Orthorhombic FePd3Pb2Sb2 from first principles

The starting structure is that of Pd2PbBi (Cmc21), with the Pd on one of its sites replaced by Fe, and Bi replaced by Sb.

VASP relaxed the atoms and the lattice in PBE, with PBE PAW potentials (Fe_pv, Pd, Sb, Pb_d), a 520 eV cutoff, Gaussian smearing of 0.1 eV and 5×5×3 k-points along the computed cell's own vectors. The spins are collinear and spin–orbit coupling is left out, so no moment has an orbital part. An atom's moment is the part within a sphere round it, so the atoms' moments needn't add up to the cell's. In a test, such moments on V to Ni lay typically 0.2 to 0.4 μB from measured ordered moments. In a test, a search of spin orders like the one below ended with antiparallel spins for three in four known antiferromagnets, and with parallel ones for seven in eight ferromagnets.

Computing times, on virtual CPUs of a shared Intel Xeon server
Method | k-points | Work | Runs | Total CPU time
PBE (VASP) | 5×5×3 | 1 cell of 16 atoms, relaxed | 12 | 4.6 h
A total includes any relaxation, mostly from another method's geometry, and further runs for band edges, spin states, other properties or references, whose cells and meshes can differ.

The PBE formation energy is against the pure elements, each relaxed by the same method, and has no fitted corrections. In a test on known compounds, such values lay typically 0.05 eV per atom from measured enthalpies, and over 0.18 in one case of ten. It doesn't show whether the crystal is stable against other compounds.

The crystal is orthorhombic (Cmc21). Its 16-atom cell in POSCAR format:
FePd3Pb2Sb2
1.0
4.1212 -3.5221 0
4.1212 3.5221 0
0 0 11.6252
Fe Pd Sb Pb
2 6 4 4
Direct
0.08 0.92 0.2378
0.92 0.08 0.7378
0.6291 0.8753 0.586
0.3709 0.1247 0.086
0.3137 0.6863 0.7477
0.6863 0.3137 0.2477
0.8753 0.6291 0.086
0.1247 0.3709 0.586
0.5943 0.8384 0.2713
0.4057 0.1616 0.7713
0.1616 0.4057 0.2713
0.8384 0.5943 0.7713
0.8758 0.1242 0.9895
0.6268 0.3732 0.4944
0.3732 0.6268 0.9944
0.1242 0.8758 0.4895

Spin moments in μB, in the same order of atoms:
PBE: 2.66 2.66 0.02 0.02 0.02 0.02 0.02 0.02 −0.02 −0.02 −0.02 −0.02 −0.02 0.00 0.00 −0.02

Net spin moment of the 16-atom cell: PBE gives 5.34 μB
Formation energy: PBE gives −0.135 eV/atom
Volume: PBE gives 21.09 Å³ per atom

In PBE the state given has parallel spins, and no gap or one of under 0.1 eV. Its spins started with sizes of 3 μB on Fe. The crystal was first relaxed from a start with parallel spins, and one other pattern of signs was then tried at that geometry. The first state is the one given. The other had antiparallel spins that cancel, and lay 13 meV per atom of Fe above it. An order that wasn't tried may lie lower. The relaxation kept the symmetry of the atoms and their starting spins. Any distortions of under 0.02 Å were then averaged out.